Tetragonal TiV3Cr8 from first principles

This crystal was built from TiCr2 (Fd-3m) by replacing 75% of the Ti by V in an ordered pattern.

How was it computed?
The geometry is from r2SCAN (VASP, 500 eV cutoff) under symmetry constraints. Single-point runs followed with LDA (VASP). Values from PBEsol (Quantum ESPRESSO) and the machine-learned potential PET-OMat-S follow a separate relaxation.

Computing times, on virtual CPUs of a shared Intel Xeon server
Method | k-points | One run
r2SCAN (VASP) | 7×7×5 | not given
r2SCAN (GPAW) | 7×7×5 | 5.3 min on 8 CPUs
PBEsol (Quantum ESPRESSO) | 7×7×5 | not given
LDA (VASP) | 7×7×5 | not given
MN15-L (VASP) | 7×7×5 | not given
PET-OMat-S | n/a | under 1 s on 1 CPU
PBEsol+DMFT (w2dynamics) | 8×8×6 | not given
One run is the wall time to compute the 12-atom cell from scratch, at fixed geometry with those k-points, plus any analysis of its bands, orbitals and charges, which differs between methods. DMFT's k-points and times are for primitive cells, which can have fewer atoms, and one run covers its bands and all the iterations of its loop.

The properties listed below are for a state with no moment on Cr. The density of states is a broadened average over interpolated bands, and can be 20% or more from the value at the Fermi level itself. A review of the runs doubts the formation energy from r2SCAN (VASP), as a missing or small moment may come from starting with too little spin, or none.

Where are the atoms?
The crystal is tetragonal, P-4m2 (No. 115), with a = 4.730 Å, c = 6.688 Å. Its sites are V 2g (0, 1/2, 0.250), 1d (0, 0, 1/2); Ti 1b (1/2, 1/2, 0); Cr 4j (0.249, 0, 0.127), 4k (1/2, 0.249, 0.377).

What does the calculation predict?
Property | Method and value
Formation energy (eV/atom) | r2SCAN gives 0.184, PBEsol gives 0.003, PET-OMat-S gives 0.002
Volume per atom (Å³) | r2SCAN gives 12.47, PBEsol gives 12.34, PET-OMat-S gives 12.76
Bulk modulus (GPa) | PET-OMat-S gives 204
Density of states within 0.4 eV of E_F (states/eV per atom) | r2SCAN gives 0.98, PBEsol gives 1.08, LDA gives 1.12

It has no band gap in r2SCAN, and the states at the Fermi level are mainly Cr d and V d. Dynamical mean-field theory (PBEsol+DMFT in w2dynamics; U = 4.5 eV and J = 0.7 eV on Cr d; U = 3.7 eV and J = 0.57 eV on Ti d; U = 4.9 eV and J = 0.64 eV on V d) describes the paramagnet at 600 K. Such results depend on U and J. The paramagnet is a Fermi liquid. It has a mass enhancement of 1.3 and no large unscreened d moment.

What is known of its stability?
At 0 K, PET-OMat-S finds no imaginary vibration in a supercell of 48 atoms. In r2SCAN it is unstable against its elements.